Relaxed structures: Mg2Zn3O5

In Mg2Zn3O5, one Zn atom in 9 (site 3 of 3) was replaced by Mn, Cu or Ag. All runs used one cell of 30 atoms, in which the atoms and the lattice relaxed.

Mn substituting for Zn (site 3 of 3) in Mg2Zn3O5 (Cm), 1 in 9, spin-polarized, relaxed in LDA (VASP):
30
Lattice="-5.2822 -4.8094 0.0097 -5.2822 4.8094 0.0097 3.8541 0 -6.8047" pbc="T T T"
O 0.482 -1.604 -6.461
O -4.797 0 -6.45
O 0.482 1.604 -6.461
Zn 0.971 0 -5.451
Zn -4.325 -1.604 -5.433
Zn -4.325 1.604 -5.433
O -2.4 -1.633 -5.107
O -7.669 0 -5.084
O -2.4 1.633 -5.107
Zn -1.917 -3.214 -4.064
Mn -1.922 0 -4.068
Zn -1.917 3.214 -4.064
O -5.273 -1.603 -3.725
O 0.04 0 -3.735
O -5.273 1.603 -3.725
Mg -4.797 -3.203 -2.73
Mg -4.819 0 -2.723
Mg -4.797 3.203 -2.73
O -2.878 -3.203 -2.363
O -2.878 3.203 -2.363
O -2.904 0 -2.335
Zn -2.372 -1.606 -1.344
Zn -7.665 0 -1.34
Zn -2.372 1.606 -1.344
O -5.733 -3.21 -1.016
O -5.747 0 -1.007
O -5.733 3.21 -1.016
Mg -5.296 -1.606 0.002
Mg -0.013 0 -0.002
Mg -5.296 1.606 0.002

Cu substituting for Zn (site 3 of 3) in Mg2Zn3O5 (Cm), 1 in 9, spin-polarized, relaxed in LDA (VASP):
30
Lattice="-5.2729 -4.7997 0.0163 -5.2729 4.7997 0.0163 3.8558 0 -6.7854" pbc="T T T"
Mg -1.425 -1.594 -6.763
Mg 3.843 0 -6.784
Mg -1.425 1.594 -6.763
O 0.503 -1.603 -6.442
O -4.777 0 -6.423
O 0.503 1.603 -6.442
Zn -4.297 -1.596 -5.403
Zn 0.97 0 -5.425
Zn -4.297 1.596 -5.403
O -2.381 -1.605 -5.064
O -2.381 1.605 -5.064
O -7.651 0 -5.049
Cu -1.916 0 -4.053
Zn -1.914 -3.198 -4.045
Zn -1.914 3.198 -4.045
O -5.263 -1.599 -3.711
O 0.019 0 -3.736
O -5.263 1.599 -3.711
Mg -4.806 -3.201 -2.717
Mg -4.793 0 -2.719
Mg -4.806 3.201 -2.717
O -2.883 -3.2 -2.355
O -2.883 3.2 -2.355
O -2.879 0 -2.347
Zn -2.368 -1.599 -1.351
Zn -2.368 1.599 -1.351
Zn -7.645 0 -1.328
O -5.725 -3.197 -0.996
O -5.726 0 -1.002
O -5.725 3.197 -0.996

Ag substituting for Zn (site 3 of 3) in Mg2Zn3O5 (Cm), 1 in 9, spin-polarized, relaxed in LDA (VASP):
30
Lattice="-5.3081 -4.8223 0.0055 -5.3081 4.8223 0.0055 3.8675 0 -6.8319" pbc="T T T"
O 0.466 -1.604 -6.486
O -4.831 0 -6.478
O 0.466 1.604 -6.486
Zn -4.38 -1.613 -5.462
Zn 0.996 0 -5.495
Zn -4.38 1.613 -5.462
O -2.472 -1.771 -5.208
O -2.472 1.771 -5.208
O -7.688 0 -5.127
Zn -1.932 -3.24 -4.073
Ag -1.933 0 -4.086
Zn -1.932 3.24 -4.073
O -5.309 -1.602 -3.745
O 0.217 0 -3.74
O -5.309 1.602 -3.745
Mg -4.799 -3.198 -2.748
Mg -4.866 0 -2.731
Mg -4.799 3.198 -2.748
O -2.874 -3.202 -2.363
O -2.874 3.202 -2.363
O -3 0 -2.194
Zn -2.371 -1.617 -1.33
Zn -7.717 0 -1.346
Zn -2.371 1.617 -1.33
O -5.753 -3.221 -1.043
O -5.803 0 -1.012
O -5.753 3.221 -1.043
Mg -5.325 -1.61 -0.022
Mg -0.008 0 -0.02
Mg -5.325 1.61 -0.022
